Relaxed structures: TiSnPt2S8

In TiSnPt2S8, every Ti atom was replaced by Zr, Hf or W. Each began in the structure of TiSnPt2S8, and the atoms and the lattice relaxed within its symmetry.

ZrSnPt2S8 (C2/m), unstable to distortion according to a learned potential, relaxed in r2SCAN (VASP):
{"group": "C2/m", "cell": {"a": 12.127, "b": 7.178, "c": 7.372, "beta": 125.09}, "sites": [["Pt", "4e", 0.25, 0.25, 0], ["S", "4i", 0.2407, 0.5, 0.7715], ["S", "4i", 0.2459, 0.5, 0.2109], ["S", "8j", 0.0062, 0.2515, 0.7565], ["Sn", "2c", 0, 0, 0.5], ["Zr", "2a", 0, 0, 0]]}

ZrSnPt2S8 (C2/m), unstable to distortion according to a learned potential, relaxed in PBEsol (VASP):
{"group": "C2/m", "cell": {"a": 11.775, "b": 7.144, "c": 7.3, "beta": 124.48}, "sites": [["Pt", "4e", 0.25, 0.25, 0], ["S", "4i", 0.2365, 0.5, 0.7677], ["S", "4i", 0.2415, 0.5, 0.2067], ["S", "8j", 0.0026, 0.2538, 0.7547], ["Sn", "2c", 0, 0, 0.5], ["Zr", "2a", 0, 0, 0]]}

HfSnPt2S8 (C2/m), relaxed in r2SCAN (VASP):
{"group": "C2/m", "cell": {"a": 12.091, "b": 7.171, "c": 7.324, "beta": 124.77}, "sites": [["Hf", "2a", 0, 0, 0], ["Pt", "4e", 0.25, 0.25, 0], ["S", "4i", 0.2437, 0.5, 0.7729], ["S", "4i", 0.2461, 0.5, 0.2128], ["S", "8j", 0.0066, 0.2505, 0.7595], ["Sn", "2c", 0, 0, 0.5]]}

HfSnPt2S8 (C2/m), relaxed in PBEsol (VASP):
{"group": "C2/m", "cell": {"a": 11.796, "b": 7.137, "c": 7.262, "beta": 124.29}, "sites": [["Hf", "2a", 0, 0, 0], ["Pt", "4e", 0.25, 0.25, 0], ["S", "4i", 0.2399, 0.5, 0.7697], ["S", "4i", 0.2422, 0.5, 0.2089], ["S", "8j", 0.0037, 0.2529, 0.7579], ["Sn", "2c", 0, 0, 0.5]]}

WSnPt2S8 (C2/m), unstable to distortion according to a learned potential, relaxed in PBEsol (VASP):
{"group": "C2/m", "cell": {"a": 12.045, "b": 7.118, "c": 7.19, "beta": 124.09}, "sites": [["Pt", "4e", 0.25, 0.25, 0], ["S", "4i", 0.2406, 0, 0.2138], ["S", "4i", 0.2453, 0.5, 0.2158], ["S", "8j", 0.0095, 0.2438, 0.7776], ["Sn", "2c", 0, 0, 0.5], ["W", "2a", 0, 0, 0]]}

ZrSnPt2S8 (C2/m), held on the lattice of TiSnPt2S8, relaxed in r2SCAN (VASP):
{"group": "C2/m", "cell": {"a": 11.85, "b": 7.137, "c": 7.171, "beta": 123.52}, "sites": [["Pt", "4e", 0.25, 0.25, 0], ["S", "4i", 0.2408, 0.5, 0.7651], ["S", "4i", 0.2447, 0.5, 0.217], ["S", "8j", 0.0059, 0.2561, 0.7564], ["Sn", "2c", 0, 0, 0.5], ["Zr", "2a", 0, 0, 0]]}

ZrSnPt2S8 (C2/m), held on the lattice of TiSnPt2S8, relaxed in PBEsol (VASP):
{"group": "C2/m", "cell": {"a": 11.552, "b": 7.101, "c": 7.105, "beta": 122.91}, "sites": [["Pt", "4e", 0.25, 0.25, 0], ["S", "4i", 0.2374, 0.5, 0.7617], ["S", "4i", 0.2409, 0.5, 0.2137], ["S", "8j", 0.003, 0.2588, 0.7554], ["Sn", "2c", 0, 0, 0.5], ["Zr", "2a", 0, 0, 0]]}
